Relaxed structures: TaMoS4

Sheets with different numbers of (100) layers were taken from layered TaMoS4, stacked as in the bulk. Indices refer to the conventional cell of the ordered crystal (C2/m). On the hexagonal axes of the simpler crystal in which Mo and Ta aren't told apart, (100) is of the type {0001}. Each sheet stands free in vacuum, and its atoms and in-plane lattice relaxed.

TaMoS4 (C2/m), relaxed in PBE+D3(BJ) (GPAW):
{"group": "C2/m", "cell": {"a": 24.486, "b": 3.234, "c": 5.607, "beta": 103.05}, "sites": [["Mo", "4i", 0.1251, 0, 0.4598], ["S", "4i", 0.0593, 0, 0.7233], ["S", "4i", 0.0603, 0.5, 0.2328], ["S", "4i", 0.1899, 0.5, 0.3611], ["S", "4i", 0.1908, 0, 0.853], ["Ta", "4i", 0.1251, 0.5, 0.9568]]}

A sheet of TaMoS4 (C2/m), 1 layer, relaxed in PBE+D3(BJ) (GPAW):
6
Lattice="5.6279 0 0 0 3.247 0 0 0 16.1338" pbc="T T F"
S 3.738 0 6.501
S 0.971 1.624 6.521
Mo 1.889 0 8.068
Ta 4.684 1.624 8.068
S 3.738 0 9.636
S 0.971 1.624 9.615

A sheet of TaMoS4 (C2/m), 2 layers, relaxed in PBE+D3(BJ) (GPAW):
12
Lattice="5.6164 0 0 0 3.241 0 0 0 22.0973" pbc="T T F"
S 3.725 0 6.484
S 0.968 1.62 6.508
Mo 1.883 0 8.061
Ta 4.671 1.62 8.057
S 3.728 0 9.62
S 0.967 1.62 9.603
S 1.873 0 12.495
S 4.728 1.62 12.477
Ta 3.785 0 14.041
Mo 0.956 1.62 14.036
S 1.872 0 15.589
S 4.73 1.62 15.614
